Trigonal LiTlGeF6 from first principles

LiTlGeF6 was modelled from LiTlTiF6 (P312) by replacing Ti by Ge.

Method
We optimised the atoms and lattice with plane-wave r2SCAN in our DFT code, keeping the symmetry. For comparison we relaxed it with the hybrid HSE06 (our DFT code), PBEsol (our DFT code) and the machine-learned potential PET-OMat-S.

Computing times, on virtual CPUs of a shared AMD EPYC server
Method | k-points | One run
r2SCAN (our DFT code) | 7×7×6 | 62 s on 1 CPU
PBEsol (our DFT code) | 7×7×6 | 35 s on 1 CPU
r2SCAN+rVV10 (our DFT code) | 7×7×6 | 44 s on 1 CPU
mTASK (VASP) | 7×7×6 | not given
HSE06 (our DFT code) | 7×7×6 | 2.1 min on 6 CPUs
HSE06 (VASP) | 6×6×6 | not given
HSE06+BSE (VASP) | 6×6×5 | not given
PET-OMat-S | n/a | under 1 s on 1 CPU
One run is the wall time to compute the 9-atom cell from scratch, at fixed geometry with those k-points, plus any analysis of its bands, orbitals and charges, which differs between methods. HSE06 (VASP) takes its exact exchange from every second k-point along each axis. The time of a method with +BSE in its name includes its semilocal bands and screening, but not the run whose gap it borrows.

Spin-orbit coupling is left out of the properties listed below, though the crystal holds Tl.

Structure
Trigonal, P312 (No. 149), with a = 5.126 Å, c = 6.082 Å
Li 1a (0, 0, 0)
F 6l (0.3654, 0.3077, 0.170)
Ge 1e (2/3, 1/3, 0)
Tl 1d (1/3, 2/3, 1/2)

Li has 6 F at 2.03 Å; Tl has 6 F at 2.78 Å; Ge has 6 F at 1.81 Å.

Properties
Property | r2SCAN | HSE06 | PBEsol | PET-OMat-S
Band gap (eV) | 5.47 | 6.37 | 4.72 | n/a
Formation energy (eV/atom) | −2.698 | −2.612 | −2.497 | n/a
Volume per atom (Å³) | 15.37 | 15.99 | 15.52 | 16.29
Bulk modulus (GPa) | n/a | n/a | 30 | 28
Harmonic-mean electron mass (m_e) | 0.875 | n/a | 0.628 | n/a
Harmonic-mean hole mass (m_e) | 1.29 | n/a | 1.21 | n/a
Shear modulus (GPa) | n/a | n/a | 12 | 11
Debye temperature from elasticity (K) | n/a | n/a | 217 | 204
Highest TO phonon at Γ (cm⁻¹) | 608 | 612 | 579 | 559

In r2SCAN the gap is indirect; the valence edge is mainly Tl s and F p; the conduction edge is mainly Tl p. Excitons were added by the Bethe-Salpeter equation (HSE06+BSE, in VASP), on PBEsol bands moved rigidly to the gap of HSE06. In tests, such excitons' binding energies lay up to 35% above those of published calculations. The ions are held still. In a polar crystal their screening weakens the real binding, at times severalfold if it is well under 1 eV. The equation's k-mesh and limited bands can put its refractive index 5% off, or 10% near the absorption edge. HSE06's gap is often 1 to 3 eV too narrow in a wide-gap crystal, and about 1 eV in a thin film, which puts the excitons too low by as much, and an index up to 15% too high. In HSE06+BSE, the lowest direct exciton's binding energy is 1.52 eV, the lowest bright exciton's energy is 4.92 eV and the mean refractive index at 589 nm is 1.68. The binding energy counts from the smallest direct gap, and that exciton is bright.

Stability
At 0 K, r2SCAN finds no imaginary vibration at the zone centre.